Relaxed structures: FeNiSi

In FeNiSi, every Ni atom was replaced by Co, Cu or Pt. Each began in the structure of FeNiSi, and the atoms and the lattice relaxed within its symmetry.

FeNiSi (P63/mmc), spin-polarized, relaxed in rev-vdW-DF2 (VASP):
{"group": "P6_3/mmc", "cell": {"a": 3.923, "c": 4.924}, "sites": [["Fe", "2a", 0, 0, 0], ["Ni", "2c", "1/3", "2/3", 0.25], ["Si", "2d", "1/3", "2/3", 0.75]]}

FeNiSi (P63/mmc), spin-polarized, relaxed in r2SCAN (our DFT code) (doubtful):
{"group": "P6_3/mmc", "cell": {"a": 3.952, "c": 4.956}, "sites": [["Fe", "2a", 0, 0, 0], ["Ni", "2c", "1/3", "2/3", 0.25], ["Si", "2d", "1/3", "2/3", 0.75]]}

FeNiSi (P63/mmc), spin-polarized, relaxed in HSE06 (our DFT code) (doubtful):
{"group": "P6_3/mmc", "cell": {"a": 4.007, "c": 4.973}, "sites": [["Fe", "2a", 0, 0, 0], ["Ni", "2c", "1/3", "2/3", 0.25], ["Si", "2d", "1/3", "2/3", 0.75]]}

FeCoSi (P63/mmc), spin-polarized, unstable to distortion according to a learned potential, relaxed in rev-vdW-DF2 (VASP):
{"group": "P6_3/mmc", "cell": {"a": 3.929, "c": 4.881}, "sites": [["Co", "2c", "1/3", "2/3", 0.25], ["Fe", "2a", 0, 0, 0], ["Si", "2d", "1/3", "2/3", 0.75]]}

FeCoSi (P63/mmc), spin-polarized, unstable to distortion according to a learned potential, relaxed in r2SCAN (our DFT code) (doubtful):
{"group": "P6_3/mmc", "cell": {"a": 3.949, "c": 4.934}, "sites": [["Co", "2c", "1/3", "2/3", 0.25], ["Fe", "2a", 0, 0, 0], ["Si", "2d", "1/3", "2/3", 0.75]]}

FeCuSi (P63/mmc), spin-polarized, not the ground state, unstable to distortion according to a learned potential, relaxed in rev-vdW-DF2 (VASP):
{"group": "P6_3/mmc", "cell": {"a": 3.967, "c": 5.0}, "sites": [["Cu", "2c", "1/3", "2/3", 0.25], ["Fe", "2a", 0, 0, 0], ["Si", "2d", "1/3", "2/3", 0.75]]}

FeCuSi (P63/mmc), spin-polarized, not the ground state, unstable to distortion according to a learned potential, relaxed in r2SCAN (our DFT code) (doubtful):
{"group": "P6_3/mmc", "cell": {"a": 4.007, "c": 4.991}, "sites": [["Cu", "2c", "1/3", "2/3", 0.25], ["Fe", "2a", 0, 0, 0], ["Si", "2d", "1/3", "2/3", 0.75]]}

FePtSi (P63/mmc), spin-polarized, unstable to distortion according to a learned potential, relaxed in rev-vdW-DF2 (VASP):
{"group": "P6_3/mmc", "cell": {"a": 4.183, "c": 5.252}, "sites": [["Fe", "2a", 0, 0, 0], ["Pt", "2c", "1/3", "2/3", 0.25], ["Si", "2d", "1/3", "2/3", 0.75]]}

FePtSi (P63/mmc), spin-polarized, unstable to distortion according to a learned potential, relaxed in r2SCAN (our DFT code):
{"group": "P6_3/mmc", "cell": {"a": 4.209, "c": 5.234}, "sites": [["Fe", "2a", 0, 0, 0], ["Pt", "2c", "1/3", "2/3", 0.25], ["Si", "2d", "1/3", "2/3", 0.75]]}

FePtSi (P63/mmc), spin-polarized, unstable to distortion according to a learned potential, relaxed in HSE06 (our DFT code) (doubtful):
{"group": "P6_3/mmc", "cell": {"a": 4.246, "c": 5.287}, "sites": [["Fe", "2a", 0, 0, 0], ["Pt", "2c", "1/3", "2/3", 0.25], ["Si", "2d", "1/3", "2/3", 0.75]]}

FePtSi (P63/mmc), held on the lattice of FeNiSi, spin-polarized, relaxed in PBEsol (our DFT code):
{"group": "P6_3/mmc", "cell": {"a": 3.894, "c": 4.881}, "sites": [["Fe", "2a", 0, 0, 0], ["Pt", "2c", "1/3", "2/3", 0.25], ["Si", "2d", "1/3", "2/3", 0.75]]}

FePtSi (P63/mmc), held on the lattice of FeNiSi, spin-polarized, relaxed in rev-vdW-DF2 (VASP):
{"group": "P6_3/mmc", "cell": {"a": 3.923, "c": 4.924}, "sites": [["Fe", "2a", 0, 0, 0], ["Pt", "2c", "1/3", "2/3", 0.25], ["Si", "2d", "1/3", "2/3", 0.75]]}

FePtSi (P63/mmc), held on the lattice of FeNiSi, spin-polarized, relaxed in r2SCAN (our DFT code) (doubtful):
{"group": "P6_3/mmc", "cell": {"a": 3.952, "c": 4.956}, "sites": [["Fe", "2a", 0, 0, 0], ["Pt", "2c", "1/3", "2/3", 0.25], ["Si", "2d", "1/3", "2/3", 0.75]]}
